Tetragonal RhCo2Ni2Al5 from first principles

The starting structure is that of NiAl (Pm-3m), with 2/5 of the Ni replaced by Co and 1/5 of the Ni replaced by Rh in one ordered arrangement.

The geometry is from r2SCAN (our DFT code, 500 eV cutoff) under symmetry constraints. Single-point runs followed with the hybrid HSE06 (our DFT code) and PBEsol+SOC (VASP). Values from PBEsol (our DFT code) follow a separate relaxation.

Computing times, on virtual CPUs of a shared AMD EPYC server
Method | k-points | One run
r2SCAN (our DFT code) | 11×11×2 | 76 s on 1 CPU
r2SCAN (VASP) | 11×11×2 | not given
PBEsol (our DFT code) | 11×11×2 | 48 s on 1 CPU
PBEsol+SOC (VASP) | 11×11×2 | not given
mBEEF (VASP) | 11×11×2 | not given
r2SCAN (our DFT code, second run) | 11×11×2 | 44 s on 1 CPU
HSE06 (our DFT code) | 10×10×2 | 43 s on 6 CPUs
PBEsol+DMFT (w2dynamics) | 12×12×2 | not given
One run is the wall time to compute the 10-atom cell from scratch, at fixed geometry with those k-points, plus any analysis of its bands, orbitals and charges, which differs between methods. DMFT's k-points and times are for primitive cells, which can have fewer atoms, and one run covers its bands and all the iterations of its loop.

r2SCAN tends to overstate a metal's moments. HSE06 tends to make a metal's bands too wide and its moments too large, so a GGA is often nearer to measurement. The density of states is a broadened average over interpolated bands, and can be 20% or more from the value at the Fermi level itself. The spins were started parallel, and another order may lie lower.

Property | r2SCAN | HSE06 | PBEsol | PBEsol+SOC
Formation energy (eV/atom) | −0.721 | n/a | −0.722 | n/a
Spin moment per atom (μB) | 0.14 | 0.20 | 0.03 | 0.00
Volume per atom (Å³) | 11.93 | n/a | 11.85 | n/a
Density of states at E_F (states/eV per atom) | 0.30 | 0.25 | 0.49 | 0.58

It has no band gap in r2SCAN. It has none in HSE06 either. Dynamical mean-field theory (PBEsol+DMFT in w2dynamics; U = 7.3 eV and J = 0.88 eV on Co d; U = 8.5 eV and J = 0.93 eV on Ni d; U = 4.5 eV and J = 0.67 eV on Rh d) describes the paramagnet at 600 K. Such results depend on U and J. The paramagnet is a Fermi liquid. It has a mass enhancement of 1.4 and no large unscreened d moment.

At 0 K, the machine-learned potential MACE-MPA-0 finds no imaginary vibration in a supercell of 40 atoms.

The crystal is tetragonal (P4/mmm). Its primitive cell in POSCAR format:
RhCo2Ni2Al5
1.0
2.8962 0 0
0 2.8962 0
0 0 14.223
Al Co Ni Rh
5 2 2 1
Direct
0.5 0.5 0
0.5 0.5 0.1985
0.5 0.5 0.3914
0.5 0.5 0.6086
0.5 0.5 0.8015
0 0 0.2944
0 0 0.7056
0 0 0.902
0 0 0.098
0 0 0.5